Relaxed structures: Mg2GeO4

In Mg2GeO4, every O atom was replaced by S or Se. Each began in the structure of Mg2GeO4, and the atoms and the lattice relaxed within its symmetry.

Mg2GeO4 (Fd-3m), relaxed in rSCAN (VASP):
{"group": "Fd-3m", "origin": 2, "cell": {"a": 8.245}, "sites": [["Ge", "8b", 0.125, 0.125, 0.625], ["Mg", "16c", 0, 0, 0], ["O", "32e", 0.0006, 0.0006, 0.2494]]}

Mg2GeS4 (Fd-3m), relaxed in r2SCAN (our DFT code):
{"group": "Fd-3m", "origin": 2, "cell": {"a": 10.305}, "sites": [["Ge", "8b", 0.125, 0.125, 0.625], ["Mg", "16c", 0, 0, 0], ["S", "32e", 0.0013, 0.0013, 0.2487]]}

Mg2GeS4 (Fd-3m), relaxed in rSCAN (VASP):
{"group": "Fd-3m", "origin": 2, "cell": {"a": 10.284}, "sites": [["Ge", "8b", 0.125, 0.125, 0.625], ["Mg", "16c", 0, 0, 0], ["S", "32e", 0.0016, 0.0016, 0.2484]]}

Mg2GeSe4 (Fd-3m), relaxed in rSCAN (VASP):
{"group": "Fd-3m", "origin": 2, "cell": {"a": 10.876}, "sites": [["Ge", "8b", 0.125, 0.125, 0.625], ["Mg", "16c", 0, 0, 0], ["Se", "32e", 0.003, 0.003, 0.247]]}
